Co2Ag2Si3Ge (Pm)

This crystal was modelled from CoAgSi2 (Pmc21; itself made from PtGe by substitution) by replacing 25% of the Si by Ge in an ordered pattern.

The geometry is from PBEsol (VASP, 500 eV cutoff) under symmetry constraints. Values from the machine-learned potential PET-OMat-S follow a separate relaxation.

Computing times, on virtual CPUs of a shared server
Method | k-points | One run
PBEsol (VASP) | 11×6×7 | 2.9 min on 4 CPUs
r2SCAN+rVV10 (VASP) | 11×6×7 | 9.5 min on 4 CPUs
PET-OMat-S | n/a | under 1 s on 1 CPU
One run is the wall time to compute the 8-atom cell from scratch, at fixed geometry with those k-points, plus any analysis of its bands, orbitals and charges, which differs between methods.

A machine-learned potential finds that this structure, once disturbed, distorts and gains at least 7 meV per atom. The density of states is a broadened average over interpolated bands, and can be 20% or more from the value at the Fermi level itself. The properties listed below are for a state with no moment on Co.

Monoclinic, Pm (No. 6), with a = 5.402 Å, b = 3.361 Å, c = 6.214 Å, β = 90.4°
Ge 1a (0.163, 0, 0.713)
Si 1b (0.808, 1/2, 0.886), 1a (0.667, 0, 0.280), 1b (0.319, 1/2, 0.126)
Co 1a (0.006, 0, 0.064), 1a (0.510, 0, 0.943)
Ag 1b (0.008, 1/2, 0.421), 1b (0.518, 1/2, 0.566)

Property | PBEsol | PET-OMat-S
Formation energy (eV/atom) | −0.167 | −0.072
Volume per atom (Å³) | 14.10 | 14.67
Bulk modulus (GPa) | n/a | 110
Density of states within 0.4 eV of E_F (states/eV per atom) | 0.40 | n/a

It has no band gap in PBEsol.

At 0 K, PET-OMat-S finds it unstable, with imaginary vibration in a supercell of 16 atoms (down to 92i cm⁻¹).